Relaxed structures: CaTi2O4

In CaTi2O4, one Ca atom in 6 was replaced by Mg or Ag. All runs used one cell of 42 atoms, in which the atoms and the lattice relaxed.

Mg substituting for Ca in CaTi2O4 (Cmcm), 1 in 6, relaxed in r2SCAN:
{"group": "Amm2", "cell": {"a": 10.017, "b": 9.128, "c": 9.687}, "sites": [["Ca", "2a", 0, 0, 0.4531], ["Ca", "4d", 0, 0.1663, 0.9549], ["Ca", "4e", 0.5, 0.169, 0.7127], ["Mg", "2b", 0.5, 0, 0.2114], ["O", "2a", 0, 0, 0.7714], ["O", "2b", 0.5, 0, 0.8924], ["O", "4c", 0.1437, 0, 0.067], ["O", "4c", 0.2439, 0, 0.337], ["O", "4c", 0.3578, 0, 0.6001], ["O", "4d", 0, 0.168, 0.2721], ["O", "4e", 0.5, 0.1556, 0.3824], ["O", "8f", 0.1451, 0.168, 0.566], ["O", "8f", 0.2515, 0.1656, 0.8338], ["O", "8f", 0.3621, 0.1591, 0.1046], ["Ti", "4c", 0.1864, 0, 0.7088], ["Ti", "4c", 0.3171, 0, 0.9605], ["Ti", "8f", 0.1865, 0.1669, 0.2103], ["Ti", "8f", 0.3155, 0.1656, 0.4554]]}

Mg substituting for Ca in CaTi2O4 (Cmcm), 1 in 6, relaxed in PBEsol:
{"group": "Amm2", "cell": {"a": 9.999, "b": 9.006, "c": 9.674}, "sites": [["Ca", "2a", 0, 0, 0.4525], ["Ca", "4d", 0, 0.1665, 0.9533], ["Ca", "4e", 0.5, 0.1691, 0.7144], ["Mg", "2b", 0.5, 0, 0.2113], ["O", "2a", 0, 0, 0.7705], ["O", "2b", 0.5, 0, 0.8938], ["O", "4c", 0.1427, 0, 0.0664], ["O", "4c", 0.2451, 0, 0.3365], ["O", "4c", 0.3586, 0, 0.6007], ["O", "4d", 0, 0.1675, 0.2707], ["O", "4e", 0.5, 0.1558, 0.3842], ["O", "8f", 0.1442, 0.1677, 0.5659], ["O", "8f", 0.2517, 0.1664, 0.8338], ["O", "8f", 0.3625, 0.1599, 0.1045], ["Ti", "4c", 0.1858, 0, 0.7091], ["Ti", "4c", 0.3173, 0, 0.9603], ["Ti", "8f", 0.1857, 0.1665, 0.2093], ["Ti", "8f", 0.3162, 0.1652, 0.4567]]}

Mg substituting for Ca in CaTi2O4 (Cmcm), 1 in 6, relaxed in HSE06:
{"group": "Amm2", "cell": {"a": 9.92, "b": 9.395, "c": 9.504}, "sites": [["Ca", "2a", 0, 0, 0.4569], ["Ca", "4d", 0, 0.1666, 0.9549], ["Ca", "4e", 0.5, 0.1698, 0.7077], ["Mg", "2b", 0.5, 0, 0.2025], ["O", "2a", 0, 0, 0.7735], ["O", "2b", 0.5, 0, 0.8885], ["O", "4c", 0.1463, 0, 0.067], ["O", "4c", 0.2302, 0, 0.3442], ["O", "4c", 0.3567, 0, 0.5993], ["O", "4d", 0, 0.1669, 0.275], ["O", "4e", 0.5, 0.1562, 0.3824], ["O", "8f", 0.1491, 0.1699, 0.568], ["O", "8f", 0.2393, 0.1677, 0.8396], ["O", "8f", 0.3611, 0.1573, 0.1036], ["Ti", "4c", 0.1902, 0, 0.7104], ["Ti", "4c", 0.3131, 0, 0.954], ["Ti", "8f", 0.1891, 0.1653, 0.2107], ["Ti", "8f", 0.3123, 0.1647, 0.4503]]}

Ag substituting for Ca in CaTi2O4 (Cmcm), 1 in 6, relaxed in r2SCAN:
{"group": "Amm2", "cell": {"a": 10.064, "b": 9.168, "c": 9.718}, "sites": [["Ag", "2b", 0.5, 0, 0.2158], ["Ca", "2a", 0, 0, 0.45], ["Ca", "4d", 0, 0.1668, 0.9542], ["Ca", "4e", 0.5, 0.1735, 0.7111], ["O", "2a", 0, 0, 0.7727], ["O", "2b", 0.5, 0, 0.8909], ["O", "4c", 0.1438, 0, 0.066], ["O", "4c", 0.2344, 0, 0.3383], ["O", "4c", 0.3557, 0, 0.601], ["O", "4d", 0, 0.1698, 0.2701], ["O", "4e", 0.5, 0.1703, 0.4029], ["O", "8f", 0.1425, 0.1655, 0.5659], ["O", "8f", 0.2482, 0.1665, 0.8349], ["O", "8f", 0.3513, 0.1705, 0.0975], ["Ti", "4c", 0.185, 0, 0.7082], ["Ti", "4c", 0.3176, 0, 0.9594], ["Ti", "8f", 0.1853, 0.1674, 0.2077], ["Ti", "8f", 0.3141, 0.1642, 0.456]]}

Ag substituting for Ca in CaTi2O4 (Cmcm), 1 in 6, relaxed in PBEsol:
{"group": "Amm2", "cell": {"a": 10.053, "b": 9.031, "c": 9.71}, "sites": [["Ag", "2b", 0.5, 0, 0.2173], ["Ca", "2a", 0, 0, 0.4497], ["Ca", "4d", 0, 0.1668, 0.9531], ["Ca", "4e", 0.5, 0.1739, 0.7124], ["O", "2a", 0, 0, 0.7713], ["O", "2b", 0.5, 0, 0.8919], ["O", "4c", 0.1426, 0, 0.0654], ["O", "4c", 0.2358, 0, 0.3378], ["O", "4c", 0.3564, 0, 0.6015], ["O", "4d", 0, 0.1694, 0.2689], ["O", "4e", 0.5, 0.1695, 0.4042], ["O", "8f", 0.1417, 0.1658, 0.5656], ["O", "8f", 0.2499, 0.1667, 0.834], ["O", "8f", 0.3521, 0.1699, 0.0979], ["Ti", "4c", 0.1845, 0, 0.708], ["Ti", "4c", 0.3184, 0, 0.9603], ["Ti", "8f", 0.1842, 0.1672, 0.2073], ["Ti", "8f", 0.3148, 0.164, 0.4569]]}

Ag substituting for Ca in CaTi2O4 (Cmcm), 1 in 6, relaxed in HSE06:
{"group": "Amm2", "cell": {"a": 9.995, "b": 9.339, "c": 9.574}, "sites": [["Ag", "2b", 0.5, 0, 0.2171], ["Ca", "2a", 0, 0, 0.4509], ["Ca", "4d", 0, 0.1673, 0.9548], ["Ca", "4e", 0.5, 0.1731, 0.7069], ["O", "2a", 0, 0, 0.774], ["O", "2b", 0.5, 0, 0.8875], ["O", "4c", 0.1467, 0, 0.0662], ["O", "4c", 0.2266, 0, 0.3416], ["O", "4c", 0.3546, 0, 0.6], ["O", "4d", 0, 0.1695, 0.27], ["O", "4e", 0.5, 0.1723, 0.4029], ["O", "8f", 0.145, 0.165, 0.5669], ["O", "8f", 0.2392, 0.1671, 0.8391], ["O", "8f", 0.3507, 0.1709, 0.0962], ["Ti", "4c", 0.1873, 0, 0.7099], ["Ti", "4c", 0.3158, 0, 0.9562], ["Ti", "8f", 0.1879, 0.1667, 0.2083], ["Ti", "8f", 0.3115, 0.1643, 0.4528]]}
